Relaxed structures: Mo6CoCu

In Mo6CoCu, every Mo atom was replaced by Nb or W. Each began in the structure of Mo6CoCu, and the atoms and the lattice relaxed within its symmetry.

Mo6CoCu (Pm-3), relaxed in MS2 (VASP):
{"group": "Pm-3", "cell": {"a": 4.858}, "sites": [["Co", "1a", 0, 0, 0], ["Cu", "1b", 0.5, 0.5, 0.5], ["Mo", "6f", 0, 0.5, 0.2484]]}

Mo6CoCu (Pm-3), relaxed in WC (SIESTA):
{"group": "Pm-3", "cell": {"a": 4.859}, "sites": [["Co", "1a", 0, 0, 0], ["Cu", "1b", 0.5, 0.5, 0.5], ["Mo", "6f", 0, 0.5, 0.2485]]}

Nb6CoCu (Pm-3), relaxed in MS2 (VASP):
{"group": "Pm-3", "cell": {"a": 5.081}, "sites": [["Co", "1a", 0, 0, 0], ["Cu", "1b", 0.5, 0.5, 0.5], ["Nb", "6f", 0, 0.5, 0.2477]]}

Nb6CoCu (Pm-3), relaxed in WC (SIESTA):
{"group": "Pm-3", "cell": {"a": 5.054}, "sites": [["Co", "1a", 0, 0, 0], ["Cu", "1b", 0.5, 0.5, 0.5], ["Nb", "6f", 0, 0.5, 0.2468]]}

W6CoCu (Pm-3), spin-polarized, relaxed in MS2 (VASP) (doubtful):
{"group": "Pm-3", "cell": {"a": 4.862}, "sites": [["Co", "1a", 0, 0, 0], ["Cu", "1b", 0.5, 0.5, 0.5], ["W", "6f", 0, 0.5, 0.2493]]}

W6CoCu (Pm-3), spin-polarized, relaxed in WC (SIESTA):
{"group": "Pm-3", "cell": {"a": 4.901}, "sites": [["Co", "1a", 0, 0, 0], ["Cu", "1b", 0.5, 0.5, 0.5], ["W", "6f", 0, 0.5, 0.2486]]}

Nb6CoCu (Pm-3), held on the lattice of Mo6CoCu, relaxed in PBEsol (VASP):
{"group": "Pm-3", "cell": {"a": 4.843}, "sites": [["Co", "1a", 0, 0, 0], ["Cu", "1b", 0.5, 0.5, 0.5], ["Nb", "6f", 0, 0.5, 0.2461]]}

Nb6CoCu (Pm-3), held on the lattice of Mo6CoCu, relaxed in MS2 (VASP):
{"group": "Pm-3", "cell": {"a": 4.858}, "sites": [["Co", "1a", 0, 0, 0], ["Cu", "1b", 0.5, 0.5, 0.5], ["Nb", "6f", 0, 0.5, 0.2474]]}

Nb6CoCu (Pm-3), held on the lattice of Mo6CoCu, relaxed in WC (SIESTA):
{"group": "Pm-3", "cell": {"a": 4.859}, "sites": [["Co", "1a", 0, 0, 0], ["Cu", "1b", 0.5, 0.5, 0.5], ["Nb", "6f", 0, 0.5, 0.2464]]}
